Relaxed structures: W3O5Se4

Hydrostatic pressure was applied to W3O5Se4. The atoms and the lattice relaxed at each pressure.

W3O5Se4 (Amm2), unstable to distortion according to a learned potential, relaxed in LDA (SIESTA):
{"group": "Amm2", "cell": {"a": 3.694, "b": 7.48, "c": 18.238}, "sites": [["O", "2a", 0, 0, 0.2904], ["O", "2a", 0, 0, 0.7718], ["O", "2b", 0.5, 0, 0.4886], ["O", "4d", 0, 0.1829, 0.577], ["Se", "4d", 0, 0.2104, 0.9088], ["Se", "4e", 0.5, 0.2198, 0.1968], ["W", "2a", 0, 0, 0.5191], ["W", "4d", 0, 0.25, 0.7824]]}

W3O5Se4 (Amm2), at 0.5 GPa, relaxed in rev-vdW-DF2 (VASP):
{"group": "Amm2", "cell": {"a": 3.747, "b": 7.567, "c": 18.638}, "sites": [["O", "2a", 0, 0, 0.2895], ["O", "2a", 0, 0, 0.7735], ["O", "2b", 0.5, 0, 0.4891], ["O", "4d", 0, 0.1824, 0.5755], ["Se", "4d", 0, 0.2134, 0.9076], ["Se", "4e", 0.5, 0.2281, 0.1987], ["W", "2a", 0, 0, 0.5184], ["W", "4d", 0, 0.2499, 0.783]]}

W3O5Se4 (Amm2), at 0.5 GPa, relaxed in LDA (SIESTA):
{"group": "Amm2", "cell": {"a": 3.679, "b": 7.471, "c": 18.097}, "sites": [["O", "2a", 0, 0, 0.2911], ["O", "2a", 0, 0, 0.7712], ["O", "2b", 0.5, 0, 0.4879], ["O", "4d", 0, 0.1833, 0.5775], ["Se", "4d", 0, 0.2086, 0.9096], ["Se", "4e", 0.5, 0.2178, 0.1959], ["W", "2a", 0, 0, 0.5192], ["W", "4d", 0, 0.25, 0.2824]]}

W3O5Se4 (Amm2), at 1 GPa, relaxed in rev-vdW-DF2 (VASP):
{"group": "Amm2", "cell": {"a": 3.732, "b": 7.557, "c": 18.462}, "sites": [["O", "2a", 0, 0, 0.2903], ["O", "2a", 0, 0, 0.7727], ["O", "2b", 0.5, 0, 0.4885], ["O", "4d", 0, 0.1828, 0.576], ["Se", "4d", 0, 0.2112, 0.9085], ["Se", "4e", 0.5, 0.2257, 0.1977], ["W", "2a", 0, 0, 0.5185], ["W", "4d", 0, 0.2499, 0.7828]]}

W3O5Se4 (Amm2), at 1 GPa, relaxed in LDA (SIESTA):
{"group": "Amm2", "cell": {"a": 3.663, "b": 7.464, "c": 17.976}, "sites": [["O", "2a", 0, 0, 0.2918], ["O", "2a", 0, 0, 0.7707], ["O", "2b", 0.5, 0, 0.487], ["O", "4d", 0, 0.1836, 0.5778], ["Se", "4d", 0, 0.2069, 0.9104], ["Se", "4e", 0.5, 0.2161, 0.1951], ["W", "2a", 0, 0, 0.5192], ["W", "4d", 0, 0.25, 0.2824]]}

W3O5Se4 (Amm2), at 1.5 GPa, relaxed in rev-vdW-DF2 (VASP):
{"group": "Amm2", "cell": {"a": 3.718, "b": 7.548, "c": 18.306}, "sites": [["O", "2a", 0, 0, 0.2911], ["O", "2a", 0, 0, 0.7719], ["O", "2b", 0.5, 0, 0.4877], ["O", "4d", 0, 0.1832, 0.5765], ["Se", "4d", 0, 0.2091, 0.9094], ["Se", "4e", 0.5, 0.2233, 0.1967], ["W", "2a", 0, 0, 0.5185], ["W", "4d", 0, 0.2499, 0.7828]]}

W3O5Se4 (Amm2), at 1.5 GPa, relaxed in LDA (SIESTA):
{"group": "Amm2", "cell": {"a": 3.646, "b": 7.457, "c": 17.865}, "sites": [["O", "2a", 0, 0, 0.2926], ["O", "2a", 0, 0, 0.7703], ["O", "2b", 0.5, 0, 0.486], ["O", "4d", 0, 0.1839, 0.5781], ["Se", "4d", 0, 0.2051, 0.9112], ["Se", "4e", 0.5, 0.2144, 0.1943], ["W", "2a", 0, 0, 0.5191], ["W", "4d", 0, 0.25, 0.2825]]}

W3O5Se4 (Amm2), at 2 GPa, relaxed in rev-vdW-DF2 (VASP):
{"group": "Amm2", "cell": {"a": 3.703, "b": 7.538, "c": 18.17}, "sites": [["O", "2a", 0, 0, 0.2919], ["O", "2a", 0, 0, 0.7714], ["O", "2b", 0.5, 0, 0.4869], ["O", "4d", 0, 0.1836, 0.5768], ["Se", "4d", 0, 0.2069, 0.9102], ["Se", "4e", 0.5, 0.2211, 0.1959], ["W", "2a", 0, 0, 0.5184], ["W", "4d", 0, 0.25, 0.7828]]}
